Relaxed structures: Co2Pd2Ni3

In Co2Pd2Ni3, every Pd atom was replaced by Fe, Cu or Pt. Each began in the structure of Co2Pd2Ni3, and the atoms and the lattice relaxed within its symmetry.

Co2Pd2Ni3 (Cm), spin-polarized, relaxed in r2SCAN:
{"group": "Cm", "cell": {"a": 8.098, "b": 3.663, "c": 5.727, "beta": 98.38}, "sites": [["Co", "2a", 0.1438, 0, 0.436], ["Co", "2a", 0.2812, 0, 0.854], ["Ni", "2a", 0.078, 0.5, 0.7151], ["Ni", "2a", 0.2122, 0.5, 0.1415], ["Ni", "2a", 0.4289, 0, 0.2838], ["Pd", "2a", 0.3567, 0.5, 0.5611], ["Pd", "2a", 0.4993, 0.5, 0.0086]]}

Co2Fe2Ni3 (Cm), spin-polarized, relaxed in PBEsol:
{"group": "Cm", "cell": {"a": 7.78, "b": 3.503, "c": 5.524, "beta": 98.89}, "sites": [["Co", "2a", 0.1437, 0, 0.431], ["Co", "2a", 0.2845, 0, 0.8553], ["Fe", "2a", 0.0006, 0, 0.003], ["Fe", "2a", 0.3557, 0.5, 0.5688], ["Ni", "2a", 0.0714, 0.5, 0.7143], ["Ni", "2a", 0.2145, 0.5, 0.1418], ["Ni", "2a", 0.4297, 0, 0.2857]]}

Co2Cu2Ni3 (Cm), spin-polarized, relaxed in r2SCAN:
{"group": "Cm", "cell": {"a": 7.98, "b": 3.56, "c": 5.392, "beta": 95.54}, "sites": [["Co", "2a", 0.1457, 0, 0.429], ["Co", "2a", 0.2832, 0, 0.857], ["Cu", "2a", 0.3586, 0.5, 0.5697], ["Cu", "2a", 0.4989, 0.5, 0.0018], ["Ni", "2a", 0.0721, 0.5, 0.7138], ["Ni", "2a", 0.2129, 0.5, 0.1411], ["Ni", "2a", 0.4286, 0, 0.2877]]}

Co2Cu2Ni3 (Cm), spin-polarized, relaxed in PBEsol:
{"group": "Cm", "cell": {"a": 7.827, "b": 3.495, "c": 5.498, "beta": 97.87}, "sites": [["Co", "2a", 0.1449, 0, 0.4306], ["Co", "2a", 0.2816, 0, 0.8534], ["Cu", "2a", 0.3583, 0.5, 0.5696], ["Cu", "2a", 0.4983, 0.5, 0.0014], ["Ni", "2a", 0.0733, 0.5, 0.7158], ["Ni", "2a", 0.2136, 0.5, 0.1418], ["Ni", "2a", 0.4298, 0, 0.2876]]}

Co2Pt2Ni3 (Cm), spin-polarized, relaxed in PBEsol:
{"group": "Cm", "cell": {"a": 8.101, "b": 3.609, "c": 5.741, "beta": 98.03}, "sites": [["Co", "2a", 0.1422, 0, 0.4324], ["Co", "2a", 0.2832, 0, 0.8572], ["Ni", "2a", 0.0749, 0.5, 0.714], ["Ni", "2a", 0.2145, 0.5, 0.1429], ["Ni", "2a", 0.4292, 0, 0.2845], ["Pt", "2a", 0.002, 0, 0.0063], ["Pt", "2a", 0.3539, 0.5, 0.5628]]}

Co2Pt2Ni3 (Cm), spin-polarized, relaxed in HSE06:
{"group": "Cm", "cell": {"a": 8.339, "b": 3.705, "c": 5.964, "beta": 99.11}, "sites": [["Co", "2a", 0.1424, 0, 0.4265], ["Co", "2a", 0.2868, 0, 0.8646], ["Ni", "2a", 0.071, 0.5, 0.7099], ["Ni", "2a", 0.2162, 0.5, 0.1447], ["Ni", "2a", 0.4256, 0, 0.2828], ["Pt", "2a", 0.0026, 0, 0.0043], ["Pt", "2a", 0.3554, 0.5, 0.5672]]}

Co2Fe2Ni3 (Cm), held on the lattice of Co2Pd2Ni3, spin-polarized, relaxed in r2SCAN:
{"group": "Cm", "cell": {"a": 8.096, "b": 3.663, "c": 5.726, "beta": 98.38}, "sites": [["Co", "2a", 0.146, 0, 0.431], ["Co", "2a", 0.2786, 0, 0.8544], ["Fe", "2a", 0.0014, 0, 0.0074], ["Fe", "2a", 0.3562, 0.5, 0.5642], ["Ni", "2a", 0.0697, 0.5, 0.7191], ["Ni", "2a", 0.2168, 0.5, 0.137], ["Ni", "2a", 0.4313, 0, 0.2868]]}

Co2Fe2Ni3 (Cm), held on the lattice of Co2Pd2Ni3, spin-polarized, relaxed in PBEsol:
{"group": "Cm", "cell": {"a": 8.088, "b": 3.594, "c": 5.704, "beta": 98.22}, "sites": [["Co", "2a", 0.1443, 0, 0.4326], ["Co", "2a", 0.2835, 0, 0.853], ["Fe", "2a", 0.0011, 0, 0.0045], ["Fe", "2a", 0.3552, 0.5, 0.5683], ["Ni", "2a", 0.0713, 0.5, 0.7145], ["Ni", "2a", 0.2144, 0.5, 0.1413], ["Ni", "2a", 0.4303, 0, 0.2859]]}

Co2Fe2Ni3 (Cm), held on the lattice of Co2Pd2Ni3, spin-polarized, relaxed in HSE06:
{"group": "Cm", "cell": {"a": 8.435, "b": 3.669, "c": 5.961, "beta": 98.93}, "sites": [["Co", "2a", 0.1445, 0, 0.4312], ["Co", "2a", 0.283, 0, 0.8504], ["Fe", "2a", 0.0034, 0, 0.0113], ["Fe", "2a", 0.3557, 0.5, 0.5587], ["Ni", "2a", 0.0643, 0.5, 0.7222], ["Ni", "2a", 0.221, 0.5, 0.1353], ["Ni", "2a", 0.4282, 0, 0.2909]]}
